Monoclinic Co3Ag2Cu from first principles

This crystal was modelled from Co3Ag2Al (C2/m; itself made from Ag by substitution) by replacing Al by Cu.

How was it computed?
We optimised the atoms and lattice with plane-wave PBEsol in our DFT code, keeping the symmetry. We then ran r2SCAN (VASP) on the result. For comparison we relaxed it with the machine-learned potential PET-OMat-S.

Computing times, on virtual CPUs of a shared AMD EPYC server
Method | k-points | One run
PBEsol (our DFT code) | 13×6×13 | 68 s on 2 CPUs
r2SCAN (VASP) | 13×6×13 | not given
PET-OMat-S | n/a | under 1 s on 1 CPU
One run is the wall time to compute the 6-atom cell from scratch, at fixed geometry with those k-points, plus any analysis of its bands, orbitals and charges, which differs between methods.

The density of states is a broadened average over interpolated bands, and can be 20% or more from the value at the Fermi level itself. Bulk Co3Ag2Cu was computed with parallel spins. At its relaxed geometry under PBEsol, the lower of two antiparallel starts ends within 15 meV per magnetic atom, so the true order is left open.

What does the calculation predict?
Formation energy (eV/atom): PBEsol gives 0.289, PET-OMat-S gives 0.279
Spin moment per atom (μB): PBEsol gives 0.82, r2SCAN gives 0.90
Volume per atom (Å³): PBEsol gives 12.82, PET-OMat-S gives 13.49
Bulk modulus (GPa): PBEsol gives 162, PET-OMat-S gives 128
Density of states at E_F (states/eV per atom): PBEsol gives 0.84, r2SCAN gives 0.63

It has no band gap in PBEsol, and the states at the Fermi level are mainly Co d. The hybrid HSE12s in our DFT code has no result, as it relaxes the parent to another structure. The hybrid HSE06 in our DFT code has no result, as it relaxes the parent to another structure.

What is known of its stability?
At 0 K, PBEsol finds no imaginary vibration at the zone centre. In PBEsol it is unstable against its elements.

Where are the atoms?
The crystal is monoclinic, C2/m (No. 12), with a = 8.525 Å, b = 2.640 Å, c = 7.445 Å, β = 113.3°. Its sites are Cu 2a (0, 0, 0); Co 2c (0, 0, 1/2), 4i (0.332, 0, 0.635); Ag 4i (0.332, 0, 0.178).